Relaxed structures: W2MoCrN4

In W2MoCrN4, every Mo atom was replaced by V or Nb. Each began in the structure of W2MoCrN4, and the atoms and the lattice relaxed within its symmetry.

W2MoCrN4 (P3m1), relaxed in r2SCAN:
{"group": "P3m1", "cell": {"a": 2.818, "c": 22.34}, "sites": [["Cr", "1a", 0, 0, 0.3766], ["Cr", "1a", 0, 0, 0.7485], ["Mo", "1a", 0, 0, 0.1258], ["Mo", "1a", 0, 0, 0.9982], ["N", "1b", "1/3", "2/3", 0.0639], ["N", "1b", "1/3", "2/3", 0.1883], ["N", "1b", "1/3", "2/3", 0.5677], ["N", "1b", "1/3", "2/3", 0.6902], ["N", "1c", "2/3", "1/3", 0.3201], ["N", "1c", "2/3", "1/3", 0.4336], ["N", "1c", "2/3", "1/3", 0.8075], ["N", "1c", "2/3", "1/3", 0.929], ["W", "1a", 0, 0, 0.2554], ["W", "1a", 0, 0, 0.4978], ["W", "1a", 0, 0, 0.629], ["W", "1a", 0, 0, 0.8684]]}

W2MoCrN4 (P3m1), relaxed in PBEsol:
{"group": "P3m1", "cell": {"a": 2.806, "c": 22.195}, "sites": [["Cr", "1a", 0, 0, 0.3765], ["Cr", "1a", 0, 0, 0.7486], ["Mo", "1a", 0, 0, 0.1257], ["Mo", "1a", 0, 0, 0.9984], ["N", "1b", "1/3", "2/3", 0.0633], ["N", "1b", "1/3", "2/3", 0.1885], ["N", "1b", "1/3", "2/3", 0.5671], ["N", "1b", "1/3", "2/3", 0.6906], ["N", "1c", "2/3", "1/3", 0.3198], ["N", "1c", "2/3", "1/3", 0.4338], ["N", "1c", "2/3", "1/3", 0.8072], ["N", "1c", "2/3", "1/3", 0.9299], ["W", "1a", 0, 0, 0.2552], ["W", "1a", 0, 0, 0.4978], ["W", "1a", 0, 0, 0.629], ["W", "1a", 0, 0, 0.8686]]}

W2NbCrN4 (P3m1), relaxed in PBEsol:
{"group": "P3m1", "cell": {"a": 2.827, "c": 22.312}, "sites": [["Cr", "1a", 0, 0, 0.3776], ["Cr", "1a", 0, 0, 0.7466], ["N", "1b", "1/3", "2/3", 0.0637], ["N", "1b", "1/3", "2/3", 0.1932], ["N", "1b", "1/3", "2/3", 0.567], ["N", "1b", "1/3", "2/3", 0.6894], ["N", "1c", "2/3", "1/3", 0.3223], ["N", "1c", "2/3", "1/3", 0.4353], ["N", "1c", "2/3", "1/3", 0.8049], ["N", "1c", "2/3", "1/3", 0.9258], ["Nb", "1a", 0, 0, 0.1277], ["Nb", "1a", 0, 0, 0.9971], ["W", "1a", 0, 0, 0.2572], ["W", "1a", 0, 0, 0.4981], ["W", "1a", 0, 0, 0.6283], ["W", "1a", 0, 0, 0.8657]]}
